RbK2CoF5 (P4/mbm)

The starting structure is that of RbK2PdF5 (P4/mbm), with Pd replaced by Co.

VASP relaxed the atoms and the lattice in PBE+U, with PBE PAW potentials (F, K_sv, Co, Rb_sv), a 520 eV cutoff, Gaussian smearing of 0.05 eV, U = 3.32 eV on Co d and 3×3×4 k-points along the computed cell's own vectors. r2SCAN was run once at that geometry, with no U, from the same starting spins. The spins are collinear and spin–orbit coupling is left out, so no moment has an orbital part. An atom's moment is the part within a sphere round it, so the atoms' moments needn't add up to the cell's. In a test, such moments on V to Ni lay typically 0.2 to 0.4 μB from measured ordered moments. In a test, a search of spin orders like the one below ended with antiparallel spins for three in four known antiferromagnets, and with parallel ones for seven in eight ferromagnets.

Computing times, on virtual CPUs of a shared Intel Xeon server
Method | k-points | Work | Runs | Total CPU time
PBE+U (VASP) | 3×3×4 | 1 cell of 18 atoms, relaxed | 4 | 62 min
r2SCAN (VASP) | 3×3×4 | 1 cell of 18 atoms, fixed geometry | 1 | 76 min
A total includes any relaxation, mostly from another method's geometry, and further runs for band edges, spin states, other properties or references, whose cells and meshes can differ.

The PBE+U formation energy is against the pure elements, each relaxed by the same method but with no U on Co. It includes the fitted corrections of Wang et al. (2021) that the Materials Project uses: −0.462 eV for each F and −1.638 eV for each Co. In a test on known compounds, such values lay typically 0.05 eV per atom from measured enthalpies, and over 0.18 in one case of ten. It doesn't show whether the crystal is stable against other compounds.

The crystal is tetragonal (P4/mbm). Its 18-atom cell in fractional coordinates:
a, b, c = 7.302, 7.302, 6.31 Å; α, β, γ = 90°, 90°, 90°
F 0.1331 0.6331 0.7876
F 0.8669 0.3669 0.7876
F 0.3669 0.1331 0.7876
F 0.6331 0.8669 0.7876
F 0.1331 0.6331 0.2124
F 0.6331 0.8669 0.2124
F 0.3669 0.1331 0.2124
F 0.8669 0.3669 0.2124
F 0 0 0.5
F 0.5 0.5 0.5
K 0.1776 0.3224 0.5
K 0.6776 0.1776 0.5
K 0.3224 0.8224 0.5
K 0.8224 0.6776 0.5
Co 0.5 0 0
Co 0 0.5 0
Rb 0 0 0
Rb 0.5 0.5 0

Spin moments in μB, in the same order of atoms:
PBE+U: 0.05 0.05 0.05 0.05 0.05 0.05 0.05 0.05 0.00 0.00 0.00 0.00 0.00 0.00 2.73 2.73 0.00 0.00
r2SCAN: 0.07 0.07 0.07 0.07 0.07 0.07 0.07 0.07 0.00 0.00 0.00 0.00 0.00 0.00 2.70 2.70 0.00 0.00

Property | Method and value
Net spin moment of the 18-atom cell | PBE+U gives 6.00 μB, r2SCAN gives 6.00 μB
Formation energy | PBE+U gives −2.716 eV/atom
Volume | PBE+U gives 18.69 Å³ per atom

In PBE+U the state given has parallel spins, and a gap at the computed k-points. Its spins started with sizes of 4 μB on Co. The crystal was first relaxed from a start with parallel spins, and one other pattern of signs was then tried at that geometry. The first state is the one given. The other had antiparallel spins that cancel, and lay within 1 meV per atom of Co of it, above or below. So small a difference leaves the true order open. The relaxation kept the symmetry of the atoms and their starting spins. Any distortions of under 0.02 Å were then averaged out.